Relaxed structures: NbO2

In NbO2, every Nb atom was replaced by V, Sn, Ta or W. Each began in the structure of NbO2, and the atoms and the lattice relaxed within its symmetry.

VO2 (P42/mnm), held on the lattice of NbO2, spin-polarized, relaxed in LDA (Quantum ESPRESSO):
{"group": "P4_2/mnm", "cell": {"a": 4.888, "c": 2.874}, "sites": [["O", "4f", 0.1852, 0.8148, 0.5], ["V", "2a", 0, 0, 0]]}
